Relaxed structures: Sr2NI

In Sr2NI, every N atom was replaced by P or As. Each began in the structure of Sr2NI, and the atoms and the lattice relaxed within its symmetry.

Sr2NI (R-3m), relaxed in PBEsol (VASP):
{"group": "R-3m", "cell": {"a": 3.964, "c": 23.073}, "sites": [["I", "3a", 0, 0, 0], ["N", "3b", 0, 0, 0.5], ["Sr", "6c", 0, 0, 0.2236]]}

Sr2NI (R-3m), relaxed in LDA (Quantum ESPRESSO):
{"group": "R-3m", "cell": {"a": 3.911, "c": 22.708}, "sites": [["I", "3a", 0, 0, 0], ["N", "3b", 0, 0, 0.5], ["Sr", "6c", 0, 0, 0.2238]]}

Sr2AsI (R-3m), relaxed in PBEsol (VASP):
{"group": "R-3m", "cell": {"a": 4.559, "c": 23.194}, "sites": [["As", "3b", 0, 0, 0.5], ["I", "3a", 0, 0, 0], ["Sr", "6c", 0, 0, 0.2336]]}

Sr2AsI (R-3m), relaxed in LDA (Quantum ESPRESSO):
{"group": "R-3m", "cell": {"a": 4.495, "c": 22.724}, "sites": [["As", "3b", 0, 0, 0.5], ["I", "3a", 0, 0, 0], ["Sr", "6c", 0, 0, 0.2343]]}
